Relaxed structures: Mg3VO4

Biaxial strain was applied to Mg3VO4 in the (100) plane. Positive strain is tensile. Indices refer to the conventional cell of the ordered crystal (P2/c). On the cubic axes of the simpler crystal in which Mg and V aren't told apart, (100) is of the type {111}. The atoms and the rest of the lattice relaxed, so that the only stress is the imposed one.

Mg3VO4 (P2/c), spin-polarized, relaxed in r2SCAN+rVV10:
{"group": "P2/c", "cell": {"a": 5.188, "b": 5.972, "c": 5.13, "beta": 109.28}, "sites": [["Mg", "2e", 0, 0.1234, 0.75], ["Mg", "2e", 0, 0.3743, 0.25], ["Mg", "2f", 0.5, 0.123, 0.25], ["O", "4g", 0.2395, 0.3687, 0.9997], ["O", "4g", 0.2489, 0.1228, 0.4969], ["V", "2f", 0.5, 0.3816, 0.75]]}

Mg3VO4 (P2/c), -1.2% biaxial strain in the (100) plane, spin-polarized, relaxed in HSE06:
{"group": "P2/c", "cell": {"a": 5.215, "b": 5.913, "c": 5.09, "beta": 109.01}, "sites": [["Mg", "2e", 0, 0.1235, 0.75], ["Mg", "2e", 0, 0.3742, 0.25], ["Mg", "2f", 0.5, 0.1233, 0.25], ["O", "4g", 0.2397, 0.3695, 0.9995], ["O", "4g", 0.2486, 0.1226, 0.4967], ["V", "2f", 0.5, 0.3801, 0.75]]}

Mg3VO4 (P2/c), -1.2% biaxial strain in the (100) plane, spin-polarized, relaxed in PBEsol:
{"group": "P2/c", "cell": {"a": 5.224, "b": 5.9, "c": 5.028, "beta": 108.73}, "sites": [["Mg", "2e", 0, 0.1226, 0.75], ["Mg", "2e", 0, 0.3749, 0.25], ["Mg", "2f", 0.5, 0.123, 0.25], ["O", "4g", 0.2387, 0.3681, 0.9972], ["O", "4g", 0.2503, 0.1259, 0.4992], ["V", "2f", 0.5, 0.3895, 0.75]]}

Mg3VO4 (P2/c), -1.2% biaxial strain in the (100) plane, spin-polarized, relaxed in r2SCAN:
{"group": "P2/c", "cell": {"a": 5.222, "b": 5.915, "c": 5.082, "beta": 108.96}, "sites": [["Mg", "2e", 0, 0.1232, 0.75], ["Mg", "2e", 0, 0.3743, 0.25], ["Mg", "2f", 0.5, 0.1231, 0.25], ["O", "4g", 0.2388, 0.3688, 0.9991], ["O", "4g", 0.2487, 0.123, 0.497], ["V", "2f", 0.5, 0.3822, 0.75]]}

Mg3VO4 (P2/c), -1.2% biaxial strain in the (100) plane, spin-polarized, relaxed in r2SCAN+rVV10:
{"group": "P2/c", "cell": {"a": 5.211, "b": 5.9, "c": 5.069, "beta": 108.96}, "sites": [["Mg", "2e", 0, 0.1231, 0.75], ["Mg", "2e", 0, 0.3743, 0.25], ["Mg", "2f", 0.5, 0.1231, 0.25], ["O", "4g", 0.2386, 0.3687, 0.999], ["O", "4g", 0.2488, 0.1231, 0.497], ["V", "2f", 0.5, 0.3824, 0.75]]}

Mg3VO4 (P2/c), -2.4% biaxial strain in the (100) plane, spin-polarized, relaxed in HSE06:
{"group": "P2/c", "cell": {"a": 5.237, "b": 5.841, "c": 5.028, "beta": 108.68}, "sites": [["Mg", "2e", 0, 0.1232, 0.75], ["Mg", "2e", 0, 0.3742, 0.25], ["Mg", "2f", 0.5, 0.1235, 0.25], ["O", "4g", 0.239, 0.3695, 0.999], ["O", "4g", 0.2484, 0.1229, 0.4968], ["V", "2f", 0.5, 0.3808, 0.75]]}

Mg3VO4 (P2/c), -2.4% biaxial strain in the (100) plane, spin-polarized, relaxed in PBEsol:
{"group": "P2/c", "cell": {"a": 5.249, "b": 5.829, "c": 4.967, "beta": 108.41}, "sites": [["Mg", "2e", 0, 0.1221, 0.75], ["Mg", "2e", 0, 0.3749, 0.25], ["Mg", "2f", 0.5, 0.1232, 0.25], ["O", "4g", 0.2378, 0.3682, 0.9963], ["O", "4g", 0.2502, 0.1262, 0.4993], ["V", "2f", 0.5, 0.3906, 0.75]]}

Mg3VO4 (P2/c), -2.4% biaxial strain in the (100) plane, spin-polarized, relaxed in r2SCAN:
{"group": "P2/c", "cell": {"a": 5.245, "b": 5.843, "c": 5.02, "beta": 108.64}, "sites": [["Mg", "2e", 0, 0.1229, 0.75], ["Mg", "2e", 0, 0.3743, 0.25], ["Mg", "2f", 0.5, 0.1233, 0.25], ["O", "4g", 0.238, 0.3688, 0.9984], ["O", "4g", 0.2486, 0.1233, 0.497], ["V", "2f", 0.5, 0.3831, 0.75]]}

Mg3VO4 (P2/c), -2.4% biaxial strain in the (100) plane, spin-polarized, relaxed in r2SCAN+rVV10:
{"group": "P2/c", "cell": {"a": 5.234, "b": 5.829, "c": 5.007, "beta": 108.63}, "sites": [["Mg", "2e", 0, 0.1228, 0.75], ["Mg", "2e", 0, 0.3744, 0.25], ["Mg", "2f", 0.5, 0.1233, 0.25], ["O", "4g", 0.2378, 0.3687, 0.9983], ["O", "4g", 0.2487, 0.1234, 0.4971], ["V", "2f", 0.5, 0.3833, 0.75]]}

Mg3VO4 (P2/c), -3.6% biaxial strain in the (100) plane, spin-polarized, relaxed in HSE06:
{"group": "P2/c", "cell": {"a": 5.26, "b": 5.769, "c": 4.966, "beta": 108.36}, "sites": [["Mg", "2e", 0, 0.1229, 0.75], ["Mg", "2e", 0, 0.3743, 0.25], ["Mg", "2f", 0.5, 0.1237, 0.25], ["O", "4g", 0.2383, 0.3696, 0.9983], ["O", "4g", 0.2483, 0.1231, 0.4969], ["V", "2f", 0.5, 0.3816, 0.75]]}

Mg3VO4 (P2/c), -3.6% biaxial strain in the (100) plane, spin-polarized, relaxed in PBEsol:
{"group": "P2/c", "cell": {"a": 5.275, "b": 5.757, "c": 4.906, "beta": 108.09}, "sites": [["Mg", "2e", 0, 0.1216, 0.75], ["Mg", "2e", 0, 0.3749, 0.25], ["Mg", "2f", 0.5, 0.1235, 0.25], ["O", "4g", 0.237, 0.3683, 0.9955], ["O", "4g", 0.2502, 0.1265, 0.4995], ["V", "2f", 0.5, 0.3917, 0.75]]}

Mg3VO4 (P2/c), -3.6% biaxial strain in the (100) plane, spin-polarized, relaxed in r2SCAN:
{"group": "P2/c", "cell": {"a": 5.267, "b": 5.771, "c": 4.958, "beta": 108.31}, "sites": [["Mg", "2e", 0, 0.1226, 0.75], ["Mg", "2e", 0, 0.3744, 0.25], ["Mg", "2f", 0.5, 0.1235, 0.25], ["O", "4g", 0.2372, 0.3689, 0.9977], ["O", "4g", 0.2485, 0.1236, 0.4972], ["V", "2f", 0.5, 0.384, 0.75]]}

Mg3VO4 (P2/c), -3.6% biaxial strain in the (100) plane, spin-polarized, relaxed in r2SCAN+rVV10:
{"group": "P2/c", "cell": {"a": 5.258, "b": 5.757, "c": 4.946, "beta": 108.3}, "sites": [["Mg", "2e", 0, 0.1224, 0.75], ["Mg", "2e", 0, 0.3744, 0.25], ["Mg", "2f", 0.5, 0.1235, 0.25], ["O", "4g", 0.237, 0.3688, 0.9976], ["O", "4g", 0.2486, 0.1236, 0.4972], ["V", "2f", 0.5, 0.3842, 0.75]]}

Mg3VO4 (P2/c), -3.6% biaxial strain in the (100) plane, other dimensions held, spin-polarized, relaxed in HSE06:
{"group": "P2/c", "cell": {"a": 5.174, "b": 5.769, "c": 4.966, "beta": 108.68}, "sites": [["Mg", "2e", 0, 0.1228, 0.75], ["Mg", "2e", 0, 0.3743, 0.25], ["Mg", "2f", 0.5, 0.1235, 0.25], ["O", "4g", 0.2384, 0.369, 0.9988], ["O", "4g", 0.2484, 0.1229, 0.4967], ["V", "2f", 0.5, 0.3813, 0.75]]}

Mg3VO4 (P2/c), -3.6% biaxial strain in the (100) plane, other dimensions held, spin-polarized, relaxed in PBEsol:
{"group": "P2/c", "cell": {"a": 5.179, "b": 5.757, "c": 4.906, "beta": 108.42}, "sites": [["Mg", "2e", 0, 0.1213, 0.75], ["Mg", "2e", 0, 0.3752, 0.25], ["Mg", "2f", 0.5, 0.1232, 0.25], ["O", "4g", 0.2371, 0.3673, 0.9961], ["O", "4g", 0.2504, 0.1263, 0.4993], ["V", "2f", 0.5, 0.3913, 0.75]]}

Mg3VO4 (P2/c), -3.6% biaxial strain in the (100) plane, other dimensions held, spin-polarized, relaxed in r2SCAN:
{"group": "P2/c", "cell": {"a": 5.18, "b": 5.771, "c": 4.958, "beta": 108.63}, "sites": [["Mg", "2e", 0, 0.1224, 0.75], ["Mg", "2e", 0, 0.3745, 0.25], ["Mg", "2f", 0.5, 0.1233, 0.25], ["O", "4g", 0.2373, 0.3682, 0.9982], ["O", "4g", 0.2487, 0.1233, 0.497], ["V", "2f", 0.5, 0.3837, 0.75]]}

Mg3VO4 (P2/c), -3.6% biaxial strain in the (100) plane, other dimensions held, spin-polarized, relaxed in r2SCAN+rVV10:
{"group": "P2/c", "cell": {"a": 5.168, "b": 5.757, "c": 4.946, "beta": 108.64}, "sites": [["Mg", "2e", 0, 0.1222, 0.75], ["Mg", "2e", 0, 0.3745, 0.25], ["Mg", "2f", 0.5, 0.1233, 0.25], ["O", "4g", 0.2372, 0.3681, 0.9981], ["O", "4g", 0.2487, 0.1234, 0.497], ["V", "2f", 0.5, 0.3839, 0.75]]}
